Relaxed structures: Pt3Ag

One point defect at a time was put into strained Pt3Ag: Ag vacancy; Pt vacancy (site 1 of 2). The perfect cell has 32 atoms. Its lattice was held, and the atoms relaxed.

Pt3Ag (Cmmm), under +0.5% of biaxial strain in the (110) plane, relaxed in PBEsol:
{"group": "Cmmm", "cell": {"a": 5.544, "b": 5.599, "c": 3.959}, "sites": [["Ag", "2a", 0, 0, 0], ["Pt", "2b", 0, 0.5, 0], ["Pt", "4f", 0.25, 0.25, 0.5]]}

A neutral Ag vacancy in Pt3Ag (Cmmm), under +0.5% of biaxial strain in the (110) plane, 32-atom cell, relaxed in PBEsol:
{"group": "Immm", "cell": {"a": 7.919, "b": 11.088, "c": 11.198}, "sites": [["Ag", "2b", 0, 0.5, 0.5], ["Ag", "2c", 0, 0, 0.5], ["Ag", "2d", 0, 0.5, 0], ["Ag", "8l", 0, 0.2512, 0.2514], ["Pt", "4g", 0, 0.2437, 0], ["Pt", "4h", 0, 0.2513, 0.5], ["Pt", "4i", 0, 0, 0.244], ["Pt", "4j", 0, 0.5, 0.2517], ["Pt", "16o", 0.2432, 0.122, 0.1218], ["Pt", "16o", 0.2499, 0.3744, 0.1257]]}

A neutral Pt vacancy (site 1 of 2) in Pt3Ag (Cmmm), under +0.5% of biaxial strain in the (110) plane, 32-atom cell, relaxed in PBEsol:
{"group": "Immm", "cell": {"a": 7.919, "b": 11.088, "c": 11.198}, "sites": [["Ag", "4g", 0, 0.2598, 0], ["Ag", "4h", 0, 0.2513, 0.5], ["Ag", "4i", 0, 0, 0.2486], ["Ag", "4j", 0, 0.5, 0.241], ["Pt", "2a", 0, 0, 0], ["Pt", "2b", 0, 0.5, 0.5], ["Pt", "2c", 0, 0, 0.5], ["Pt", "8l", 0, 0.2533, 0.2465], ["Pt", "16o", 0.2465, 0.1236, 0.3764], ["Pt", "16o", 0.25, 0.1254, 0.1253]]}
